Relaxed structures: Nb3Au

In Nb3Au, one Au atom in 8 was replaced by Ge or Mo. All runs used one cell of 32 atoms, in which the atoms and the lattice relaxed.

Nb3Au (Pm-3n), relaxed in r2SCAN+rVV10:
{"group": "Pm-3n", "cell": {"a": 5.201}, "sites": [["Au", "2a", 0, 0, 0], ["Nb", "6d", 0, 0.25, 0.5]]}

Nb3Au (Pm-3n), relaxed in HSE12s:
{"group": "Pm-3n", "cell": {"a": 5.199}, "sites": [["Au", "2a", 0, 0, 0], ["Nb", "6d", 0, 0.25, 0.5]]}

Ge substituting for Au in Nb3Au (Pm-3n), 1 in 8, relaxed in r2SCAN:
{"group": "Im-3", "cell": {"a": 10.421}, "sites": [["Au", "6b", 0, 0, 0.5], ["Au", "8c", 0.25, 0.25, 0.25], ["Ge", "2a", 0, 0, 0], ["Nb", "24g", 0, 0.1269, 0.2421], ["Nb", "24g", 0, 0.3768, 0.2528]]}

Ge substituting for Au in Nb3Au (Pm-3n), 1 in 8, relaxed in PBEsol:
{"group": "Im-3", "cell": {"a": 10.334}, "sites": [["Au", "6b", 0, 0, 0.5], ["Au", "8c", 0.25, 0.25, 0.25], ["Ge", "2a", 0, 0, 0], ["Nb", "24g", 0, 0.1265, 0.2431], ["Nb", "24g", 0, 0.3764, 0.2525]]}

Ge substituting for Au in Nb3Au (Pm-3n), 1 in 8, relaxed in r2SCAN+rVV10:
{"group": "Im-3", "cell": {"a": 10.388}, "sites": [["Au", "6b", 0, 0, 0.5], ["Au", "8c", 0.25, 0.25, 0.25], ["Ge", "2a", 0, 0, 0], ["Nb", "24g", 0, 0.1268, 0.2422], ["Nb", "24g", 0, 0.3767, 0.2529]]}

Ge substituting for Au in Nb3Au (Pm-3n), 1 in 8, relaxed in HSE06:
{"group": "Im-3", "cell": {"a": 10.391}, "sites": [["Au", "6b", 0, 0, 0.5], ["Au", "8c", 0.25, 0.25, 0.25], ["Ge", "2a", 0, 0, 0], ["Nb", "24g", 0, 0.1279, 0.24], ["Nb", "24g", 0, 0.3774, 0.2539]]}

Ge substituting for Au in Nb3Au (Pm-3n), 1 in 8, relaxed in HSE12s:
{"group": "Im-3", "cell": {"a": 10.387}, "sites": [["Au", "6b", 0, 0, 0.5], ["Au", "8c", 0.25, 0.25, 0.25], ["Ge", "2a", 0, 0, 0], ["Nb", "24g", 0, 0.1277, 0.24], ["Nb", "24g", 0, 0.3774, 0.2537]]}

Mo substituting for Au in Nb3Au (Pm-3n), 1 in 8, relaxed in r2SCAN:
{"group": "Im-3", "cell": {"a": 10.434}, "sites": [["Au", "6b", 0, 0, 0.5], ["Au", "8c", 0.25, 0.25, 0.25], ["Mo", "2a", 0, 0, 0], ["Nb", "24g", 0, 0.1232, 0.2475], ["Nb", "24g", 0, 0.3755, 0.2508]]}

Mo substituting for Au in Nb3Au (Pm-3n), 1 in 8, relaxed in PBEsol:
{"group": "Im-3", "cell": {"a": 10.35}, "sites": [["Au", "6b", 0, 0, 0.5], ["Au", "8c", 0.25, 0.25, 0.25], ["Mo", "2a", 0, 0, 0], ["Nb", "24g", 0, 0.1231, 0.2478], ["Nb", "24g", 0, 0.3755, 0.2509]]}

Mo substituting for Au in Nb3Au (Pm-3n), 1 in 8, relaxed in r2SCAN+rVV10:
{"group": "Im-3", "cell": {"a": 10.403}, "sites": [["Au", "6b", 0, 0, 0.5], ["Au", "8c", 0.25, 0.25, 0.25], ["Mo", "2a", 0, 0, 0], ["Nb", "24g", 0, 0.1232, 0.2477], ["Nb", "24g", 0, 0.3755, 0.2509]]}

Mo substituting for Au in Nb3Au (Pm-3n), 1 in 8, relaxed in HSE06:
{"group": "Im-3", "cell": {"a": 10.399}, "sites": [["Au", "6b", 0, 0, 0.5], ["Au", "8c", 0.25, 0.25, 0.25], ["Mo", "2a", 0, 0, 0], ["Nb", "24g", 0, 0.123, 0.2472], ["Nb", "24g", 0, 0.3752, 0.251]]}

Mo substituting for Au in Nb3Au (Pm-3n), 1 in 8, relaxed in HSE12s:
{"group": "Im-3", "cell": {"a": 10.394}, "sites": [["Au", "6b", 0, 0, 0.5], ["Au", "8c", 0.25, 0.25, 0.25], ["Mo", "2a", 0, 0, 0], ["Nb", "24g", 0, 0.1231, 0.247], ["Nb", "24g", 0, 0.3753, 0.2511]]}
